Relaxed structures: YIn7

In YIn7, one In atom in 28 (next to 12 In) was replaced by Mg or Ga. All runs used one cell of 32 atoms, in which the atoms and the lattice relaxed.

Mg substituting for In (next to 12 In) in YIn7 (Fm-3m), 1 in 28, relaxed in r2SCAN:
{"group": "Pm-3m", "cell": {"a": 9.336}, "sites": [["In", "3d", 0, 0, 0.5], ["In", "12i", 0, 0.2507, 0.2507], ["In", "12j", 0.2519, 0.2519, 0.5], ["Mg", "1b", 0.5, 0.5, 0.5], ["Y", "1a", 0, 0, 0], ["Y", "3c", 0, 0.5, 0.5]]}

Mg substituting for In (next to 12 In) in YIn7 (Fm-3m), 1 in 28, relaxed in PBEsol:
{"group": "Pm-3m", "cell": {"a": 9.242}, "sites": [["In", "3d", 0, 0, 0.5], ["In", "12i", 0, 0.2505, 0.2505], ["In", "12j", 0.2515, 0.2515, 0.5], ["Mg", "1b", 0.5, 0.5, 0.5], ["Y", "1a", 0, 0, 0], ["Y", "3c", 0, 0.5, 0.5]]}

Ga substituting for In (next to 12 In) in YIn7 (Fm-3m), 1 in 28, relaxed in r2SCAN:
{"group": "Pm-3m", "cell": {"a": 9.339}, "sites": [["Ga", "1b", 0.5, 0.5, 0.5], ["In", "3d", 0, 0, 0.5], ["In", "12i", 0, 0.2508, 0.2508], ["In", "12j", 0.2537, 0.2537, 0.5], ["Y", "1a", 0, 0, 0], ["Y", "3c", 0, 0.5, 0.5]]}

Ga substituting for In (next to 12 In) in YIn7 (Fm-3m), 1 in 28, relaxed in PBEsol:
{"group": "Pm-3m", "cell": {"a": 9.242}, "sites": [["Ga", "1b", 0.5, 0.5, 0.5], ["In", "3d", 0, 0, 0.5], ["In", "12i", 0, 0.2507, 0.2507], ["In", "12j", 0.2534, 0.2534, 0.5], ["Y", "1a", 0, 0, 0], ["Y", "3c", 0, 0.5, 0.5]]}
